Relaxed structures: Li3BiSe3

In Li3BiSe3, every Se atom was replaced by S or Te. Each began in the structure of Li3BiSe3, and the atoms and the lattice relaxed within its symmetry.

Li3BiS3 (R3c), relaxed in PBEsol:
{"group": "R3c", "cell": {"a": 10.748, "c": 8.008}, "sites": [["Bi", "6a", 0, 0, 0.004], ["Li", "18b", 0.004, 0.3913, 0.0932], ["S", "18b", 0.0944, 0.5371, 0.8334]]}

Li3BiS3 (R3c), held on the lattice of Li3BiSe3, relaxed in PBEsol:
{"group": "R3c", "cell": {"a": 11.271, "c": 8.334}, "sites": [["Bi", "6a", 0, 0, 0.0266], ["Li", "18b", 0.0158, 0.3921, 0.0857], ["S", "18b", 0.0967, 0.5481, 0.8335]]}
